Magnetic moments of TlMnSnF7 (Cmcm)

The starting structure is that of TlCdHfF7 (Cmcm), with Cd replaced by Mn, and Hf replaced by Sn.

Method
VASP relaxed the atoms and the lattice in PBE+U, with PBE PAW potentials (F, Mn_pv, Sn_d, Tl_d), a 520 eV cutoff, Gaussian smearing of 0.05 eV, U = 3.9 eV on Mn d and 4×4×3 k-points along the computed cell's own vectors. r2SCAN was run once at that geometry, with no U, from the same starting spins. The spins are collinear and spin–orbit coupling is left out, so no moment has an orbital part. An atom's moment is the part within a sphere round it, so the atoms' moments needn't add up to the cell's. In a test, such moments on V to Ni lay typically 0.2 to 0.4 μB from measured ordered moments. In a test, a search of spin orders like the one below ended with antiparallel spins for three in four known antiferromagnets, and with parallel ones for seven in eight ferromagnets.

Computing times, on virtual CPUs of a shared Intel Xeon server
Method | k-points | Work | Runs | Total CPU time
PBE+U (VASP) | 4×4×3 | 1 cell of 20 atoms, relaxed | 4 | 2.1 h
r2SCAN (VASP) | 4×4×3 | 1 cell of 20 atoms, fixed geometry | 1 | 87 min
A total includes any relaxation, mostly from another method's geometry, and further runs for band edges, spin states, other properties or references, whose cells and meshes can differ.

The PBE+U formation energy is against the pure elements, each relaxed by the same method but with no U on Mn. It includes the fitted corrections of Wang et al. (2021) that the Materials Project uses: −0.462 eV for each F and −1.668 eV for each Mn. In a test on known compounds, such values lay typically 0.05 eV per atom from measured enthalpies, and over 0.18 in one case of ten. It doesn't show whether the crystal is stable against other compounds.

Structure
The crystal is orthorhombic (Cmcm). Its 20-atom cell in JSON:
{"lattice_angstrom": [[3.3537, -5.5786, 0.0], [3.3537, 5.5786, 0.0], [0.0, 0.0, 8.3492]], "species": ["F", "F", "F", "F", "F", "F", "F", "F", "F", "F", "F", "F", "F", "F", "Mn", "Mn", "Sn", "Sn", "Tl", "Tl"], "fractional": [[0.9441, 0.6584, 0.75], [0.0559, 0.3416, 0.25], [0.3416, 0.0559, 0.75], [0.6584, 0.9441, 0.25], [0.5066, 0.4934, 0.75], [0.4934, 0.5066, 0.25], [0.6972, 0.3028, 0.5089], [0.3028, 0.6972, 0.4911], [0.3028, 0.6972, 0.0089], [0.6972, 0.3028, 0.9911], [0.029, 0.3345, 0.75], [0.971, 0.6655, 0.25], [0.6655, 0.971, 0.75], [0.3345, 0.029, 0.25], [0.3108, 0.6892, 0.75], [0.6892, 0.3108, 0.25], [0.6909, 0.3091, 0.75], [0.3091, 0.6909, 0.25], [0.0, 0.0, 0.5], [0.0, 0.0, 0.0]]}

Spin moments in μB, in the same order of atoms:
PBE+U: 0.01 −0.01 0.01 −0.01 0.01 −0.01 −0.01 0.01 0.01 −0.01 0.01 −0.01 0.01 −0.01 4.68 −4.68 0.00 0.00 0.00 0.00
r2SCAN: 0.02 −0.02 0.02 −0.02 0.01 −0.01 −0.01 0.01 0.01 −0.01 0.02 −0.02 0.02 −0.02 4.63 −4.63 −0.01 0.01 0.00 0.00

Results
Property | Method and value
Net spin moment of the 20-atom cell | PBE+U gives 0.00 μB, r2SCAN gives 0.00 μB
Formation energy | PBE+U gives −2.739 eV/atom
Volume | PBE+U gives 15.62 Å³ per atom

In PBE+U the state given has antiparallel spins that cancel, and a gap at the computed k-points. Its spins started with sizes of 5 μB on Mn. The crystal was first relaxed from a start with parallel spins, and one other pattern of signs was then tried at that geometry. That lay 2 meV per atom of Mn below the first state, so it was relaxed in its turn and is the one given. The first had parallel spins, with a net moment of 10.00 μB for this cell. So small a difference leaves the true order open. The relaxation kept the symmetry of the atoms and their starting spins. Any distortions of under 0.02 Å were then averaged out.